Trigonal NaAlMo2O8 from first principles

NaAlMo2O8 was derived from CsAlMo2O8 (P-3m1) by replacing Cs by Na.

Our DFT code relaxed the cell in HSE06, with our DFT code's soft PAW datasets, plane waves to 420 eV, Gaussian smearing of 0.02 eV. That geometry also served for LDA+U (VASP; U = 4.38 eV on Mo d). A copy was also relaxed with r2SCAN (our DFT code) and the machine-learned potential PET-MAD-S 1.6.

Computing times, on virtual CPUs of a shared AMD EPYC server
Method | k-points | One run
HSE06 (our DFT code) | 5×5×3 | 39 s on 2 CPUs
r2SCAN (our DFT code) | 5×5×3 | 23 s on 1 CPU
LDA+U (VASP) | 5×5×3 | not given
r2SCAN (our DFT code, second run) | 5×5×3 | 13 s on 1 CPU
mBEEF (VASP) | 5×5×3 | not given
LC-ωPBE (our DFT code) | 4×4×3 | 63 s on 1 CPU
PET-MAD-S 1.6 | n/a | under 1 s on 1 CPU
One run is the wall time to compute the 12-atom cell from scratch, at fixed geometry with those k-points, plus any analysis of its bands, orbitals and charges, which differs between methods. Semilocal runs correct the energies, forces and stresses of LC-ωPBE (our DFT code) for a coarse k-mesh, and a single run's time leaves them out.

The cell's proportions changed by 26% as it relaxed.

Trigonal, P-3m1 (No. 164), with a = 5.543 Å, c = 6.400 Å
O 2d (2/3, 1/3, 0.026), 6i (0.1579, 0.3159, 0.324)
Al 1b (0, 0, 1/2)
Mo 2d (1/3, 2/3, 0.240)
Na 1a (0, 0, 0)

Na has 6 O at 2.57 Å; Al has 6 O at 1.89 Å; Mo has 4 O at 1.70 to 1.77 Å.

Property | Method and value
Band gap (eV) | HSE06 gives 5.51, r2SCAN gives 4.27, LDA+U gives 4.26
Formation energy (eV/atom) | HSE06 gives −2.235, r2SCAN gives −2.398
Volume per atom (Å³) | HSE06 gives 14.19, r2SCAN gives 13.89, PET-MAD-S 1.6 gives 13.92
Bulk modulus (GPa) | PET-MAD-S 1.6 gives 54
Harmonic-mean electron mass (m_e) | r2SCAN gives 2.733
Shear modulus (GPa) | PET-MAD-S 1.6 gives 26
Debye temperature from elasticity (K) | PET-MAD-S 1.6 gives 368

In HSE06 the gap is indirect. LC-ωPBE typically makes a semiconductor's gap 4.5 eV too wide. The hybrid LC-ωPBE in our DFT code disagrees on the band gap, giving 11.21 eV.

At 0 K, PBEsol in our DFT code finds it unstable, with imaginary vibration at the zone centre (down to 39i cm⁻¹), though PBEsol in the program VASP finds no imaginary vibration at the zone centre.